Relaxed structures: Cd2ZnS2Te

In Cd2ZnS2Te, one Cd atom in 8 (next to 4 S) was replaced by Ga, In or Hg. All runs used one cell of 24 atoms, in which the atoms and the lattice relaxed.

Cd2ZnS2Te (P3m1), relaxed in SG4 (VASP):
{"group": "P3m1", "cell": {"a": 4.138, "c": 10.409}, "sites": [["Cd", "1a", 0, 0, 0.9779], ["Cd", "1c", "2/3", "1/3", 0.6574], ["S", "1a", 0, 0, 0.7386], ["S", "1c", "2/3", "1/3", 0.4141], ["Te", "1b", "1/3", "2/3", 0.105], ["Zn", "1b", "1/3", "2/3", 0.357]]}

Cd2ZnS2Te (P3m1), relaxed in r2SCAN+SOC (our DFT code):
{"group": "P3m1", "cell": {"a": 4.176, "c": 10.483}, "sites": [["Cd", "1a", 0, 0, 0.6579], ["Cd", "1b", "1/3", "2/3", 0.9784], ["S", "1a", 0, 0, 0.4147], ["S", "1b", "1/3", "2/3", 0.7388], ["Te", "1c", "2/3", "1/3", 0.1042], ["Zn", "1c", "2/3", "1/3", 0.3561]]}

Cd2ZnS2Te (P3m1), relaxed in HISS (our DFT code):
{"group": "P3m1", "cell": {"a": 4.171, "c": 10.417}, "sites": [["Cd", "1a", 0, 0, 0.3411], ["Cd", "1b", "1/3", "2/3", 0.0206], ["S", "1a", 0, 0, 0.5846], ["S", "1b", "1/3", "2/3", 0.2611], ["Te", "1c", "2/3", "1/3", 0.8974], ["Zn", "1c", "2/3", "1/3", 0.6451]]}

Cd2ZnS2Te (P3m1), relaxed in HSE06 (our DFT code):
{"group": "P3m1", "cell": {"a": 4.196, "c": 10.474}, "sites": [["Cd", "1a", 0, 0, 0.9795], ["Cd", "1c", "2/3", "1/3", 0.6589], ["S", "1a", 0, 0, 0.7389], ["S", "1c", "2/3", "1/3", 0.4154], ["Te", "1b", "1/3", "2/3", 0.1024], ["Zn", "1b", "1/3", "2/3", 0.3549]]}

Cd2ZnS2Te (P3m1), relaxed in LDA (CP2K):
{"group": "P3m1", "cell": {"a": 4.116, "c": 10.33}, "sites": [["Cd", "1a", 0, 0, 0.0213], ["Cd", "1c", "2/3", "1/3", 0.3427], ["S", "1a", 0, 0, 0.2614], ["S", "1c", "2/3", "1/3", 0.5867], ["Te", "1b", "1/3", "2/3", 0.8951], ["Zn", "1b", "1/3", "2/3", 0.6428]]}

Ga substituting for Cd (next to 4 S) in Cd2ZnS2Te (P3m1), 1 in 8, relaxed in r2SCAN (our DFT code):
{"group": "P3m1", "cell": {"a": 8.379, "c": 10.372}, "sites": [["Cd", "1c", "2/3", "1/3", 0.0123], ["Cd", "3d", 0.1632, 0.3263, 0.0245], ["Cd", "3d", 0.5013, 0.0026, 0.3413], ["Ga", "1a", 0, 0, 0.3444], ["S", "1a", 0, 0, 0.5694], ["S", "1c", "2/3", "1/3", 0.2561], ["S", "3d", 0.0012, 0.5006, 0.5861], ["S", "3d", 0.1547, 0.3095, 0.2705], ["Te", "1b", "1/3", "2/3", 0.9087], ["Te", "3d", 0.3298, 0.1649, 0.8925], ["Zn", "1b", "1/3", "2/3", 0.6497], ["Zn", "3d", 0.3396, 0.1698, 0.6381]]}

Ga substituting for Cd (next to 4 S) in Cd2ZnS2Te (P3m1), 1 in 8, relaxed in PBEsol (our DFT code):
{"group": "P3m1", "cell": {"a": 8.302, "c": 10.287}, "sites": [["Cd", "1c", "2/3", "1/3", 0.0126], ["Cd", "3d", 0.1634, 0.3267, 0.0248], ["Cd", "3d", 0.5016, 0.0032, 0.3418], ["Ga", "1a", 0, 0, 0.3435], ["S", "1a", 0, 0, 0.5709], ["S", "1c", "2/3", "1/3", 0.256], ["S", "3d", 0.0014, 0.5007, 0.5866], ["S", "3d", 0.1564, 0.3128, 0.2701], ["Te", "1b", "1/3", "2/3", 0.908], ["Te", "3d", 0.3296, 0.1648, 0.8925], ["Zn", "1b", "1/3", "2/3", 0.6489], ["Zn", "3d", 0.3381, 0.1691, 0.6375]]}

Ga substituting for Cd (next to 4 S) in Cd2ZnS2Te (P3m1), 1 in 8, relaxed in SG4 (VASP):
{"group": "P3m1", "cell": {"a": 8.297, "c": 10.296}, "sites": [["Cd", "1c", "2/3", "1/3", 0.0118], ["Cd", "3d", 0.1628, 0.3256, 0.0255], ["Cd", "3d", 0.5016, 0.0032, 0.3422], ["Ga", "1a", 0, 0, 0.3442], ["S", "1a", 0, 0, 0.5704], ["S", "1c", "2/3", "1/3", 0.2555], ["S", "3d", 0.0017, 0.5009, 0.5872], ["S", "3d", 0.1556, 0.3113, 0.2708], ["Te", "1b", "1/3", "2/3", 0.9089], ["Te", "3d", 0.3293, 0.1647, 0.8911], ["Zn", "1b", "1/3", "2/3", 0.6497], ["Zn", "3d", 0.3383, 0.1691, 0.6363]]}

Ga substituting for Cd (next to 4 S) in Cd2ZnS2Te (P3m1), 1 in 8, relaxed in HSE06 (our DFT code):
{"group": "P3m1", "cell": {"a": 8.413, "c": 10.375}, "sites": [["Cd", "1c", "2/3", "1/3", 0.0136], ["Cd", "3d", 0.1638, 0.3275, 0.024], ["Cd", "3d", 0.5009, 0.0017, 0.3402], ["Ga", "1a", 0, 0, 0.342], ["S", "1a", 0, 0, 0.5685], ["S", "1c", "2/3", "1/3", 0.2573], ["S", "3d", 0.0005, 0.5002, 0.5854], ["S", "3d", 0.1557, 0.3115, 0.2698], ["Te", "1b", "1/3", "2/3", 0.9084], ["Te", "3d", 0.3303, 0.1652, 0.8948], ["Zn", "1b", "1/3", "2/3", 0.6496], ["Zn", "3d", 0.3393, 0.1697, 0.6393]]}

Ga substituting for Cd (next to 4 S) in Cd2ZnS2Te (P3m1), 1 in 8, relaxed in LDA (CP2K):
{"group": "P3m1", "cell": {"a": 8.25, "c": 10.224}, "sites": [["Cd", "1c", "2/3", "1/3", 0.0119], ["Cd", "3d", 0.1631, 0.3263, 0.0246], ["Cd", "3d", 0.5014, 0.0027, 0.3422], ["Ga", "1a", 0, 0, 0.344], ["S", "1a", 0, 0, 0.5713], ["S", "1c", "2/3", "1/3", 0.2559], ["S", "3d", 0.0016, 0.5008, 0.5879], ["S", "3d", 0.1559, 0.3117, 0.2703], ["Te", "1b", "1/3", "2/3", 0.908], ["Te", "3d", 0.3296, 0.1648, 0.8915], ["Zn", "1b", "1/3", "2/3", 0.6489], ["Zn", "3d", 0.3374, 0.1687, 0.6368]]}

In substituting for Cd (next to 4 S) in Cd2ZnS2Te (P3m1), 1 in 8, relaxed in r2SCAN (our DFT code):
{"group": "P3m1", "cell": {"a": 8.425, "c": 10.478}, "sites": [["Cd", "1c", "2/3", "1/3", 0.0191], ["Cd", "3d", 0.1664, 0.3328, 0.0185], ["Cd", "3d", 0.5018, 0.0035, 0.3438], ["In", "1a", 0, 0, 0.3419], ["S", "1a", 0, 0, 0.5837], ["S", "1c", "2/3", "1/3", 0.2604], ["S", "3d", 0.1659, 0.3318, 0.2621], ["S", "3d", 0.5002, 0.0004, 0.5863], ["Te", "1b", "1/3", "2/3", 0.8976], ["Te", "3d", 0.3332, 0.1666, 0.8964], ["Zn", "1b", "1/3", "2/3", 0.6444], ["Zn", "3d", 0.34, 0.17, 0.6438]]}

In substituting for Cd (next to 4 S) in Cd2ZnS2Te (P3m1), 1 in 8, relaxed in PBEsol (our DFT code):
{"group": "P3m1", "cell": {"a": 8.347, "c": 10.389}, "sites": [["Cd", "1c", "2/3", "1/3", 0.0195], ["Cd", "3d", 0.1664, 0.3328, 0.0188], ["Cd", "3d", 0.5019, 0.0038, 0.3441], ["In", "1a", 0, 0, 0.3415], ["S", "1a", 0, 0, 0.5849], ["S", "1c", "2/3", "1/3", 0.2605], ["S", "3d", 0.1668, 0.3336, 0.2617], ["S", "3d", 0.5001, 0.0001, 0.5867], ["Te", "1b", "1/3", "2/3", 0.8974], ["Te", "3d", 0.3333, 0.1666, 0.8963], ["Zn", "1b", "1/3", "2/3", 0.6437], ["Zn", "3d", 0.3392, 0.1696, 0.6432]]}

In substituting for Cd (next to 4 S) in Cd2ZnS2Te (P3m1), 1 in 8, relaxed in SG4 (VASP):
{"group": "P3m1", "cell": {"a": 8.341, "c": 10.406}, "sites": [["Cd", "1c", "2/3", "1/3", 0.0192], ["Cd", "3d", 0.1663, 0.3325, 0.0192], ["Cd", "3d", 0.502, 0.0039, 0.3447], ["In", "1a", 0, 0, 0.3421], ["S", "1a", 0, 0, 0.5847], ["S", "1c", "2/3", "1/3", 0.2601], ["S", "3d", 0, 0.5, 0.5872], ["S", "3d", 0.1663, 0.3326, 0.2622], ["Te", "1b", "1/3", "2/3", 0.897], ["Te", "3d", 0.333, 0.1665, 0.8953], ["Zn", "1b", "1/3", "2/3", 0.6436], ["Zn", "3d", 0.3392, 0.1696, 0.6426]]}

In substituting for Cd (next to 4 S) in Cd2ZnS2Te (P3m1), 1 in 8, relaxed in HSE06 (our DFT code):
{"group": "P3m1", "cell": {"a": 8.464, "c": 10.462}, "sites": [["Cd", "1c", "2/3", "1/3", 0.0192], ["Cd", "3d", 0.1665, 0.3329, 0.0185], ["Cd", "3d", 0.5015, 0.003, 0.3425], ["In", "1a", 0, 0, 0.3391], ["S", "1a", 0, 0, 0.5822], ["S", "1c", "2/3", "1/3", 0.261], ["S", "3d", 0.1666, 0.3332, 0.2626], ["S", "3d", 0.5003, 0.0006, 0.5857], ["Te", "1b", "1/3", "2/3", 0.8992], ["Te", "3d", 0.3333, "1/6", 0.8982], ["Zn", "1b", "1/3", "2/3", 0.6448], ["Zn", "3d", 0.3396, 0.1698, 0.644]]}

In substituting for Cd (next to 4 S) in Cd2ZnS2Te (P3m1), 1 in 8, relaxed in LDA (CP2K):
{"group": "P3m1", "cell": {"a": 8.295, "c": 10.325}, "sites": [["Cd", "1c", "2/3", "1/3", 0.0186], ["Cd", "3d", 0.1663, 0.3325, 0.0186], ["Cd", "3d", 0.5018, 0.0036, 0.3446], ["In", "1a", 0, 0, 0.342], ["S", "1a", 0, 0, 0.5855], ["S", "1c", "2/3", "1/3", 0.2602], ["S", "3d", 0.0001, 0.5, 0.5881], ["S", "3d", 0.1664, 0.3327, 0.2621], ["Te", "1b", "1/3", "2/3", 0.8972], ["Te", "3d", 0.3331, 0.1666, 0.8953], ["Zn", "1b", "1/3", "2/3", 0.6434], ["Zn", "3d", 0.3385, 0.1692, 0.6423]]}

Hg substituting for Cd (next to 4 S) in Cd2ZnS2Te (P3m1), 1 in 8, relaxed in r2SCAN (our DFT code):
{"group": "P3m1", "cell": {"a": 8.365, "c": 10.481}, "sites": [["Cd", "1c", "2/3", "1/3", 0.0217], ["Cd", "3d", 0.1667, 0.3334, 0.0204], ["Cd", "3d", 0.5001, 0.0002, 0.3417], ["Hg", "1a", 0, 0, 0.3447], ["S", "1a", 0, 0, 0.5885], ["S", "1c", "2/3", "1/3", 0.2614], ["S", "3d", 0.1677, 0.3355, 0.26], ["S", "3d", 0.5001, 0.0002, 0.585], ["Te", "1b", "1/3", "2/3", 0.8953], ["Te", "3d", 0.3338, 0.1669, 0.8961], ["Zn", "1b", "1/3", "2/3", 0.6443], ["Zn", "3d", 0.3348, 0.1674, 0.6448]]}

Hg substituting for Cd (next to 4 S) in Cd2ZnS2Te (P3m1), 1 in 8, relaxed in PBEsol (our DFT code):
{"group": "P3m1", "cell": {"a": 8.286, "c": 10.4}, "sites": [["Cd", "1c", "2/3", "1/3", 0.0228], ["Cd", "3d", 0.1667, 0.3335, 0.0212], ["Cd", "3d", 0.5, 0.0001, 0.3419], ["Hg", "1a", 0, 0, 0.3443], ["S", "1a", 0, 0, 0.5885], ["S", "1c", "2/3", "1/3", 0.2618], ["S", "3d", 0.1676, 0.3353, 0.2602], ["S", "3d", 0.5001, 0.0002, 0.5851], ["Te", "1b", "1/3", "2/3", 0.895], ["Te", "3d", 0.3339, 0.1669, 0.896], ["Zn", "1b", "1/3", "2/3", 0.6431], ["Zn", "3d", 0.3346, 0.1673, 0.6438]]}

Hg substituting for Cd (next to 4 S) in Cd2ZnS2Te (P3m1), 1 in 8, relaxed in SG4 (VASP):
{"group": "P3m1", "cell": {"a": 8.28, "c": 10.42}, "sites": [["Cd", "1c", "2/3", "1/3", 0.023], ["Cd", "3d", 0.0001, 0.5, 0.3423], ["Cd", "3d", 0.1667, 0.3334, 0.0213], ["Hg", "1a", 0, 0, 0.3453], ["S", "1a", 0, 0, 0.589], ["S", "1c", "2/3", "1/3", 0.2618], ["S", "3d", 0.1675, 0.335, 0.2602], ["S", "3d", 0.5001, 0.0001, 0.5855], ["Te", "1b", "1/3", "2/3", 0.8942], ["Te", "3d", 0.334, 0.167, 0.8951], ["Zn", "1b", "1/3", "2/3", 0.6429], ["Zn", "3d", 0.3348, 0.1674, 0.6434]]}

Hg substituting for Cd (next to 4 S) in Cd2ZnS2Te (P3m1), 1 in 8, relaxed in r2SCAN+SOC (our DFT code):
{"group": "P3m1", "cell": {"a": 8.353, "c": 10.493}, "sites": [["Cd", "1c", "2/3", "1/3", 0.0222], ["Cd", "3d", 0.1666, 0.3332, 0.0212], ["Cd", "3d", 0.5001, 0.0001, 0.3419], ["Hg", "1a", 0, 0, 0.3447], ["S", "1a", 0, 0, 0.5877], ["S", "1c", "2/3", "1/3", 0.2614], ["S", "3d", 0.1674, 0.3347, 0.2603], ["S", "3d", 0.5001, 0.0001, 0.5849], ["Te", "1b", "1/3", "2/3", 0.8954], ["Te", "3d", 0.3337, 0.1669, 0.8958], ["Zn", "1b", "1/3", "2/3", 0.6439], ["Zn", "3d", 0.3346, 0.1673, 0.6441]]}

Hg substituting for Cd (next to 4 S) in Cd2ZnS2Te (P3m1), 1 in 8, relaxed in HISS (our DFT code):
{"group": "P3m1", "cell": {"a": 8.341, "c": 10.423}, "sites": [["Cd", "1c", "2/3", "1/3", 0.0207], ["Cd", "3d", 0.1666, 0.3332, 0.0202], ["Cd", "3d", 0.5001, 0.0003, 0.341], ["Hg", "1a", 0, 0, 0.3432], ["S", "1a", 0, 0, 0.5864], ["S", "1c", "2/3", "1/3", 0.2611], ["S", "3d", 0.1672, 0.3344, 0.2605], ["S", "3d", 0.5, 0.0001, 0.5843], ["Te", "1b", "1/3", "2/3", 0.8973], ["Te", "3d", 0.3335, 0.1668, 0.8974], ["Zn", "1b", "1/3", "2/3", 0.6452], ["Zn", "3d", 0.3344, 0.1672, 0.6452]]}

Hg substituting for Cd (next to 4 S) in Cd2ZnS2Te (P3m1), 1 in 8, relaxed in HSE06 (our DFT code):
{"group": "P3m1", "cell": {"a": 8.397, "c": 10.479}, "sites": [["Cd", "1c", "2/3", "1/3", 0.0206], ["Cd", "3d", 0.1666, 0.3332, 0.02], ["Cd", "3d", 0.5001, 0.0003, 0.3408], ["Hg", "1a", 0, 0, 0.3433], ["S", "1a", 0, 0, 0.5869], ["S", "1c", "2/3", "1/3", 0.2611], ["S", "3d", 0.1673, 0.3346, 0.2603], ["S", "3d", 0.5001, 0.0001, 0.5844], ["Te", "1b", "1/3", "2/3", 0.8973], ["Te", "3d", 0.3336, 0.1668, 0.8976], ["Zn", "1b", "1/3", "2/3", 0.6452], ["Zn", "3d", 0.3346, 0.1673, 0.6454]]}

Hg substituting for Cd (next to 4 S) in Cd2ZnS2Te (P3m1), 1 in 8, relaxed in LDA (CP2K):
{"group": "P3m1", "cell": {"a": 8.233, "c": 10.337}, "sites": [["Cd", "1c", "2/3", "1/3", 0.0219], ["Cd", "3d", 0.1666, 0.3332, 0.0209], ["Cd", "3d", 0.5, 0, 0.3425], ["Hg", "1a", 0, 0, 0.3449], ["S", "1a", 0, 0, 0.5889], ["S", "1c", "2/3", "1/3", 0.2616], ["S", "3d", 0.1672, 0.3343, 0.2606], ["S", "3d", 0.5, 0.0001, 0.5864], ["Te", "1b", "1/3", "2/3", 0.8947], ["Te", "3d", 0.3338, 0.1669, 0.8951], ["Zn", "1b", "1/3", "2/3", 0.6428], ["Zn", "3d", 0.3342, 0.1671, 0.643]]}
